Relaxed structures: Hf3Ti2C2N3

One point defect at a time was put into Hf3Ti2C2N3: C vacancy; N vacancy (next to 6 Hf); Ti-on-Hf antisite (next to 6 N). The perfect cell has 40 atoms. Its lattice was held, and the atoms relaxed.

A neutral C vacancy in Hf3Ti2C2N3 (R-3m), 40-atom cell, relaxed in r2SCAN:
{"group": "R3m", "cell": {"a": 6.323, "c": 38.565}, "sites": [["C", "3a", 0, 0, 0.2016], ["C", "9b", 0.0019, 0.5009, 0.7975], ["C", "9b", 0.1671, 0.3341, 0.5358], ["Hf", "3a", 0, 0, 0.2989], ["Hf", "3a", 0, 0, 0.4997], ["Hf", "3a", 0, 0, 0.7018], ["Hf", "9b", 0.0011, 0.5005, 0.2986], ["Hf", "9b", 0.1672, 0.3344, 0.0349], ["Hf", "9b", 0.1695, 0.3391, 0.8344], ["N", "3a", 0, 0, 0.4015], ["N", "3a", 0, 0, 0.5996], ["N", "3a", 0, 0, 0.9998], ["N", "9b", 0.0002, 0.5001, 0.5999], ["N", "9b", 0.0019, 0.5009, 0.4007], ["N", "9b", 0.1675, 0.335, 0.3331], ["Ti", "3a", 0, 0, 0.1023], ["Ti", "3a", 0, 0, 0.8983], ["Ti", "9b", 0.0201, 0.5101, 0.099], ["Ti", "9b", 0.1681, 0.3362, 0.2324]]}

A neutral C vacancy in Hf3Ti2C2N3 (R-3m), 40-atom cell, relaxed in PBEsol:
{"group": "R3m", "cell": {"a": 6.281, "c": 38.289}, "sites": [["C", "3a", 0, 0, 0.2016], ["C", "9b", 0.0015, 0.5008, 0.7976], ["C", "9b", 0.1671, 0.3342, 0.5357], ["Hf", "3a", 0, 0, 0.2988], ["Hf", "3a", 0, 0, 0.4998], ["Hf", "3a", 0, 0, 0.7018], ["Hf", "9b", 0.001, 0.5005, 0.2985], ["Hf", "9b", 0.1669, 0.3338, 0.0348], ["Hf", "9b", 0.1694, 0.3389, 0.8344], ["N", "3a", 0, 0, 0.4018], ["N", "3a", 0, 0, 0.599], ["N", "3a", 0, 0, 0.9998], ["N", "9b", 0.0002, 0.5001, 0.5993], ["N", "9b", 0.0022, 0.5011, 0.4013], ["N", "9b", 0.1673, 0.3347, 0.3332], ["Ti", "3a", 0, 0, 0.1019], ["Ti", "3a", 0, 0, 0.8987], ["Ti", "9b", 0.0193, 0.5096, 0.0988], ["Ti", "9b", 0.1679, 0.3359, 0.2328]]}

A neutral N vacancy (next to 6 Hf) in Hf3Ti2C2N3 (R-3m), 40-atom cell, relaxed in r2SCAN:
{"group": "R-3m", "cell": {"a": 6.323, "c": 38.565}, "sites": [["C", "6c", 0, 0, 0.2024], ["C", "18h", 0.0003, 0.5002, 0.7975], ["Hf", "3b", 0, 0, 0.5], ["Hf", "6c", 0, 0, 0.2992], ["Hf", "9d", 0, 0.5, 0.5], ["Hf", "18h", 0.0029, 0.5015, 0.2985], ["N", "6c", 0, 0, 0.3998], ["N", "9e", 0, 0.5, 0], ["N", "18h", 0.0022, 0.5011, 0.4008], ["Ti", "6c", 0, 0, 0.1011], ["Ti", "18h", 0.0029, 0.5014, 0.8993]]}

A neutral N vacancy (next to 6 Hf) in Hf3Ti2C2N3 (R-3m), 40-atom cell, relaxed in PBEsol:
{"group": "R-3m", "cell": {"a": 6.281, "c": 38.289}, "sites": [["C", "6c", 0, 0, 0.2024], ["C", "18h", 0.0003, 0.5001, 0.7975], ["Hf", "3b", 0, 0, 0.5], ["Hf", "6c", 0, 0, 0.2992], ["Hf", "9d", 0, 0.5, 0.5], ["Hf", "18h", 0.0042, 0.5021, 0.2984], ["N", "6c", 0, 0, 0.4003], ["N", "9e", 0, 0.5, 0], ["N", "18h", 0.0011, 0.5006, 0.4011], ["Ti", "6c", 0, 0, 0.1008], ["Ti", "18h", 0.0025, 0.5013, 0.8996]]}

A neutral Ti-on-Hf antisite (next to 6 N) in Hf3Ti2C2N3 (R-3m), 40-atom cell, relaxed in r2SCAN:
{"group": "R3m", "cell": {"a": 6.323, "c": 38.565}, "sites": [["C", "3a", 0, 0, 0.2029], ["C", "3a", 0, 0, 0.7972], ["C", "9b", 0.1668, 0.3337, 0.1307], ["C", "9b", 0.1672, 0.3344, 0.5363], ["Hf", "3a", 0, 0, 0.5005], ["Hf", "3a", 0, 0, 0.701], ["Hf", "9b", 0.1668, 0.3337, 0.8334], ["Hf", "9b", 0.1669, 0.3338, 0.6319], ["Hf", "9b", 0.168, 0.3361, 0.0337], ["N", "3a", 0, 0, 0.4001], ["N", "3a", 0, 0, 0.5999], ["N", "3a", 0, 0, 0.9997], ["N", "9b", 0.0002, 0.5001, 0.3999], ["N", "9b", 0.1668, 0.3335, 0.3329], ["N", "9b", 0.1686, 0.3371, 0.9335], ["Ti", "3a", 0, 0, 0.101], ["Ti", "3a", 0, 0, 0.3004], ["Ti", "3a", 0, 0, 0.8982], ["Ti", "9b", 0.0013, 0.5007, 0.1013], ["Ti", "9b", 0.0051, 0.5026, 0.8995]]}

A neutral Ti-on-Hf antisite (next to 6 N) in Hf3Ti2C2N3 (R-3m), 40-atom cell, relaxed in PBEsol:
{"group": "R3m", "cell": {"a": 6.281, "c": 38.289}, "sites": [["C", "3a", 0, 0, 0.2973], ["C", "3a", 0, 0, 0.7028], ["C", "9b", 0.1668, 0.3336, 0.6307], ["C", "9b", 0.1672, 0.3345, 0.0363], ["Hf", "3a", 0, 0, 0.0004], ["Hf", "3a", 0, 0, 0.2009], ["Hf", "9b", 0.1668, 0.3336, 0.3334], ["Hf", "9b", 0.1668, 0.3337, 0.132], ["Hf", "9b", 0.1678, 0.3355, 0.5337], ["N", "3a", 0, 0, 0.0993], ["N", "3a", 0, 0, 0.4997], ["N", "3a", 0, 0, 0.9006], ["N", "9b", 0.0005, 0.5002, 0.9005], ["N", "9b", 0.0017, 0.5008, 0.4994], ["N", "9b", 0.1693, 0.3387, 0.4331], ["Ti", "3a", 0, 0, 0.3987], ["Ti", "3a", 0, 0, 0.6007], ["Ti", "3a", 0, 0, 0.8001], ["Ti", "9b", 0.001, 0.5005, 0.6009], ["Ti", "9b", 0.0046, 0.5023, 0.3998]]}
